Relaxed structures: NaYS2

In NaYS2, a fraction x of the S atoms was replaced by Se. Every composition used one cell of 12 atoms with 6 of these sites, and the atoms and the lattice relaxed.

Na3Y3Se2S4 (P-1), relaxed in PBEsol:
{"group": "P-1", "cell": {"a": 6.902, "b": 6.904, "c": 7.077, "alpha": 71.1, "beta": 80.6, "gamma": 60.03}, "sites": [["Na", "1a", 0, 0, 0], ["Na", "2i", 0.3238, 0.3243, 0.0002], ["S", "2i", 0.0012, 0.758, 0.722], ["S", "2i", 0.3332, 0.0953, 0.7219], ["Se", "2i", 0.3363, 0.5798, 0.2588], ["Y", "1g", 0, 0.5, 0.5], ["Y", "2i", 0.3287, 0.842, 0.5011]]}

NaYSeS (Cm), relaxed in PBEsol:
{"group": "Cm", "cell": {"a": 6.948, "b": 12.033, "c": 7.127, "beta": 108.79}, "sites": [["Na", "2a", 0.3518, 0, 0.0025], ["Na", "4b", 0.3253, 0.333, 0.0024], ["S", "2a", 0.069, 0.5, 0.7165], ["S", "4b", 0.0944, 0.3326, 0.2781], ["Se", "2a", 0.0849, 0, 0.2592], ["Se", "4b", 0.0792, 0.1655, 0.736], ["Y", "2a", 0.3233, 0.5, 0.4976], ["Y", "4b", 0.3365, 0.1668, 0.4955]]}

Na3Y3Se5S (Cm), relaxed in PBEsol:
{"group": "Cm", "cell": {"a": 7.034, "b": 12.182, "c": 7.239, "beta": 108.91}, "sites": [["Na", "2a", 0.1592, 0.5, 0.0019], ["Na", "4b", 0.1715, 0.1627, 0.0026], ["S", "2a", 0.428, 0, 0.2833], ["Se", "2a", 0.4123, 0.5, 0.7307], ["Se", "4b", 0.4093, 0.1679, 0.7307], ["Se", "4b", 0.4213, 0.3333, 0.2644], ["Y", "2a", 0.1703, 0, 0.4958], ["Y", "4b", 0.163, 0.3358, 0.4964]]}

NaYSe2 (R-3m), relaxed in r2SCAN:
{"group": "R-3m", "cell": {"a": 4.131, "c": 20.783}, "sites": [["Na", "3a", 0, 0, 0], ["Se", "6c", 0, 0, 0.2437], ["Y", "3b", 0, 0, 0.5]]}
